Crystal record: NiZnAl4 (I41/amd)

The starting structure is a calculated one from the Alexandria database (agm005902076).

r2SCAN: meta-GGA DFT, gave the structure
PBEsol: plane-wave DFT, relaxed for itself
SevenNet-0: machine-learned potential, relaxed for itself

Computing times, on virtual CPUs of a shared AMD EPYC server
Method | k-points | One run
r2SCAN | 7×7×7 | 59 s on 1 CPU
PBEsol | 7×7×7 | 32 s on 1 CPU
r2SCAN+rVV10 | 7×7×7 | 54 s on 1 CPU
HSE06 | 7×7×7 | 2.3 min on 8 CPUs
HISS | 7×7×7 | 2.6 min on 8 CPUs
SevenNet-0 | n/a | under 1 s on 1 CPU
One run is the wall time to compute the 12-atom cell from scratch, at fixed geometry with those k-points, plus any analysis of its bands, orbitals and charges, which differs between methods.

The properties listed below are for a state with no moment on Ni. The resistivity is only the part that phonons cause in a perfect, ordered crystal, by the Boltzmann equation with harmonic phonons and no thermal expansion. In tests, half of 74 compounds measured 1.1 to 2 times r2SCAN's value, or 1.2 to 2.1 times PBEsol's, in part from their defects. A quarter measured more, carbides often several times as much, and a few about a third less than was computed. The mean over directions is the inverse of the mean conductivity, and is near a polycrystal's value. The density of states is a broadened average over interpolated bands, and can be 20% or more from the value at the Fermi level itself.

{"space_group": "I41/amd (No. 141, origin choice 1)", "abc_angstrom": [5.818, 5.818, 11.351], "angles": [90, 90, 90], "sites": [["Al", "16f", 0.2684, 0.25, 0.125], ["Ni", "4b", 0, 0, 0.5], ["Zn", "4a", 0, 0, 0]]}

Property | r2SCAN | PBEsol | SevenNet-0
Formation energy (eV/atom) | −0.267 | −0.242 | −0.284
Volume per atom (Å³) | 16.01 | 15.94 | 16.67
Resistivity from phonons at 300 K (mean over directions), in μΩ cm | 6.55 | 6.12 | n/a
Bulk modulus (GPa) | n/a | 99 | 84
Density of states within 0.4 eV of E_F (states/eV per atom) | 0.30 | 0.31 | n/a
Shear modulus (GPa) | n/a | 53 | 25

It has no band gap in r2SCAN. It has none in HSE06 or HISS either.

At 0 K, r2SCAN finds no imaginary vibration in a supercell of 96 atoms.